Relaxed structures: InB3N2P2

In InB3N2P2, a fraction x of the In atoms was replaced by Al. Every composition used one cell of 16 atoms with 2 of these sites, and the atoms and the lattice relaxed.

InB3N2P2 (P21/m), relaxed in r2SCAN+D3(BJ) (VASP):
{"group": "P2_1/m", "cell": {"a": 5.532, "b": 3.05, "c": 13.223, "beta": 96.84}, "sites": [["B", "2e", 0.1581, 0.25, 0.1124], ["B", "2e", 0.2153, 0.25, 0.3633], ["B", "2e", 0.2851, 0.25, 0.6364], ["In", "2e", 0.3395, 0.25, 0.9051], ["N", "2e", 0.04, 0.75, 0.1192], ["N", "2e", 0.4019, 0.25, 0.0886], ["P", "2e", 0.1143, 0.75, 0.6387], ["P", "2e", 0.3866, 0.75, 0.3646]]}

AlInB6N4P4 (Pm), unstable to distortion according to a learned potential, relaxed in PBE+D3(BJ) (VASP):
{"group": "Pm", "cell": {"a": 5.436, "b": 3.03, "c": 12.658, "beta": 97.73}, "sites": [["Al", "1b", 0.6408, 0.5, 0.0872], ["B", "1a", 0.1573, 0, 0.1125], ["B", "1a", 0.219, 0, 0.3641], ["B", "1a", 0.2801, 0, 0.6333], ["B", "1b", 0.7188, 0.5, 0.3638], ["B", "1b", 0.7795, 0.5, 0.6332], ["B", "1b", 0.8525, 0.5, 0.8937], ["In", "1a", 0.3435, 0, 0.9018], ["N", "1a", 0.4268, 0, 0.1002], ["N", "1a", 0.9594, 0, 0.8787], ["N", "1b", 0.0155, 0.5, 0.1124], ["N", "1b", 0.6099, 0.5, 0.9272], ["P", "1a", 0.6086, 0, 0.6308], ["P", "1a", 0.8882, 0, 0.3596], ["P", "1b", 0.1107, 0.5, 0.6381], ["P", "1b", 0.3894, 0.5, 0.3633]]}

AlB3N2P2 (P21/m), unstable to distortion according to a learned potential, relaxed in PBE+D3(BJ) (VASP):
{"group": "P2_1/m", "cell": {"a": 5.054, "b": 2.981, "c": 13.674, "beta": 94.79}, "sites": [["Al", "2e", 0.3721, 0.25, 0.9251], ["B", "2e", 0.0519, 0.25, 0.3659], ["B", "2e", 0.1291, 0.25, 0.1003], ["B", "2e", 0.4508, 0.25, 0.648], ["N", "2e", 0.0054, 0.25, 0.8931], ["N", "2e", 0.4082, 0.25, 0.078], ["P", "2e", 0.233, 0.75, 0.4083], ["P", "2e", 0.2894, 0.75, 0.6912]]}
